Relaxed structures: InAlP2

In InAlP2, every Al atom was replaced by B or Ga. Each began in the structure of InAlP2, and the atoms and the lattice relaxed within its symmetry.

InAlP2 (P-4m2), relaxed in MS2 (VASP):
{"group": "P-4m2", "cell": {"a": 4.005, "c": 11.412}, "sites": [["Al", "2g", 0, 0.5, 0.6156], ["In", "2g", 0, 0.5, 0.1345], ["P", "1b", 0.5, 0.5, 0], ["P", "1c", 0.5, 0.5, 0.5], ["P", "2e", 0, 0, 0.271]]}

InAlP2 (P-4m2), relaxed in LDA (CP2K):
{"group": "P-4m2", "cell": {"a": 3.98, "c": 11.272}, "sites": [["Al", "2g", 0, 0.5, 0.6159], ["In", "2g", 0, 0.5, 0.1344], ["P", "1b", 0.5, 0.5, 0], ["P", "1c", 0.5, 0.5, 0.5], ["P", "2e", 0, 0, 0.2704]]}

InBP2 (P-4m2), relaxed in r2SCAN (VASP):
{"group": "P-4m2", "cell": {"a": 3.593, "c": 11.051}, "sites": [["B", "2g", 0, 0.5, 0.5975], ["In", "2g", 0, 0.5, 0.1518], ["P", "1b", 0.5, 0.5, 0], ["P", "1c", 0.5, 0.5, 0.5], ["P", "2e", 0, 0, 0.3077]]}

InBP2 (P-4m2), relaxed in PBEsol (VASP):
{"group": "P-4m2", "cell": {"a": 3.572, "c": 10.995}, "sites": [["B", "2g", 0, 0.5, 0.5966], ["In", "2g", 0, 0.5, 0.1527], ["P", "1b", 0.5, 0.5, 0], ["P", "1c", 0.5, 0.5, 0.5], ["P", "2e", 0, 0, 0.3098]]}

InBP2 (P-4m2), relaxed in MS2 (VASP):
{"group": "P-4m2", "cell": {"a": 3.572, "c": 11.085}, "sites": [["B", "2g", 0, 0.5, 0.5965], ["In", "2g", 0, 0.5, 0.1524], ["P", "1b", 0.5, 0.5, 0], ["P", "1c", 0.5, 0.5, 0.5], ["P", "2e", 0, 0, 0.3088]]}

InBP2 (P-4m2), relaxed in LDA (CP2K):
{"group": "P-4m2", "cell": {"a": 3.553, "c": 10.931}, "sites": [["B", "2g", 0, 0.5, 0.5968], ["In", "2g", 0, 0.5, 0.1527], ["P", "1b", 0.5, 0.5, 0], ["P", "1c", 0.5, 0.5, 0.5], ["P", "2e", 0, 0, 0.3095]]}

InGaP2 (P-4m2), relaxed in r2SCAN (VASP):
{"group": "P-4m2", "cell": {"a": 4.004, "c": 11.419}, "sites": [["Ga", "2g", 0, 0.5, 0.6153], ["In", "2g", 0, 0.5, 0.1347], ["P", "1b", 0.5, 0.5, 0], ["P", "1c", 0.5, 0.5, 0.5], ["P", "2e", 0, 0, 0.2704]]}

InGaP2 (P-4m2), relaxed in MS2 (VASP):
{"group": "P-4m2", "cell": {"a": 3.986, "c": 11.452}, "sites": [["Ga", "2g", 0, 0.5, 0.6144], ["In", "2g", 0, 0.5, 0.1349], ["P", "1b", 0.5, 0.5, 0], ["P", "1c", 0.5, 0.5, 0.5], ["P", "2e", 0, 0, 0.2713]]}

InGaP2 (P-4m2), relaxed in LDA (CP2K):
{"group": "P-4m2", "cell": {"a": 3.966, "c": 11.298}, "sites": [["Ga", "2g", 0, 0.5, 0.6154], ["In", "2g", 0, 0.5, 0.1346], ["P", "1b", 0.5, 0.5, 0], ["P", "1c", 0.5, 0.5, 0.5], ["P", "2e", 0, 0, 0.2703]]}

InGaP2 (P-4m2), held on the lattice of InAlP2, relaxed in r2SCAN (VASP):
{"group": "P-4m2", "cell": {"a": 4.015, "c": 11.384}, "sites": [["Ga", "2g", 0, 0.5, 0.6153], ["In", "2g", 0, 0.5, 0.1347], ["P", "1b", 0.5, 0.5, 0], ["P", "1c", 0.5, 0.5, 0.5], ["P", "2e", 0, 0, 0.2704]]}

InGaP2 (P-4m2), held on the lattice of InAlP2, relaxed in PBEsol (VASP):
{"group": "P-4m2", "cell": {"a": 4.01, "c": 11.334}, "sites": [["Ga", "2g", 0, 0.5, 0.6154], ["In", "2g", 0, 0.5, 0.1346], ["P", "1b", 0.5, 0.5, 0], ["P", "1c", 0.5, 0.5, 0.5], ["P", "2e", 0, 0, 0.2702]]}

InGaP2 (P-4m2), held on the lattice of InAlP2, relaxed in MS2 (VASP):
{"group": "P-4m2", "cell": {"a": 4.007, "c": 11.403}, "sites": [["Ga", "2g", 0, 0.5, 0.6137], ["In", "2g", 0, 0.5, 0.135], ["P", "1b", 0.5, 0.5, 0], ["P", "1c", 0.5, 0.5, 0.5], ["P", "2e", 0, 0, 0.2716]]}

InGaP2 (P-4m2), held on the lattice of InAlP2, relaxed in LDA (CP2K):
{"group": "P-4m2", "cell": {"a": 3.983, "c": 11.257}, "sites": [["Ga", "2g", 0, 0.5, 0.6154], ["In", "2g", 0, 0.5, 0.1346], ["P", "1b", 0.5, 0.5, 0], ["P", "1c", 0.5, 0.5, 0.5], ["P", "2e", 0, 0, 0.2702]]}
